KBeP (P-6m2)

KBeP was modelled from NaBeP (P-6m2) by replacing Na by K.

How was it computed?
We optimised the atoms and lattice with plane-wave r2SCAN in VASP, keeping the symmetry. We then ran the hybrid HSE06 (VASP) on the result.

Computing times, on virtual CPUs of a shared Intel Xeon server
Method | k-points | One run
r2SCAN (VASP) | 9×9×6 | not given
MS2 (GPAW) | 9×9×6 | 64 s on 2 CPUs
HLE17 (VASP) | 9×9×6 | not given
HSE06 (VASP) | 8×8×6 | not given
One run is the wall time to compute the 3-atom cell from scratch, at fixed geometry with those k-points, plus any analysis of its bands, orbitals and charges, which differs between methods. HSE06 (VASP) takes its exact exchange from every second k-point along each axis.

The formation energy's elemental references include orthorhombic P. A mobility here is the drift mobility that phonons alone allow, with no impurities, defects or alloy disorder; a Hall mobility can be 0.6 to 2 times that. It is from the Boltzmann equation at the r2SCAN geometry, with bands fitted to a separate HSE06 run and spin–orbit coupling added. The phonons and couplings are PBEsol's, as the program for them takes no meta-GGA. The phonons are adjusted to match the speeds of sound and zone-centre vibrations of r2SCAN (VASP), and PBEsol's permittivity is lowered by a rule tuned to measured ones. In tests with r2SCAN the mobility was 0.7 to 1.2 times the highest measured one for the purest crystals (Si, Ge, GaAs and InP). Across 33 crystals this ratio was typically 1.3, as it was with PBEsol, and between 0.8 and 5 in four cases out of five. A change of under about 10% can be numerical. For electrons, two kinds of valley lie so close in energy that HSE06's usual error could change the mobility greatly.

Where are the atoms?
The crystal is hexagonal (P-6m2). Its primitive cell in extended XYZ format, in Å:
3
Lattice="3.7348 0 0 -1.8674 3.2345 0 0 0 5.1614" pbc="T T T"
Be 0 2.156 2.581
K 0 0 0
P 1.867 1.078 2.581

What does the calculation predict?
Property | Method and value
Band gap (eV) | r2SCAN gives 1.43, HSE06 gives 1.91
Formation energy (eV/atom) | r2SCAN gives −0.556
Volume per atom (Å³) | r2SCAN gives 20.78
Electron mobility at 300 K (mean over directions), in cm²/(V s) | r2SCAN gives 75.0

In r2SCAN the gap is indirect; the valence edge is mainly P p and Be p; the conduction edge is mainly Be p.

What is known of its stability?
At 0 K, r2SCAN finds no imaginary vibration at the zone centre.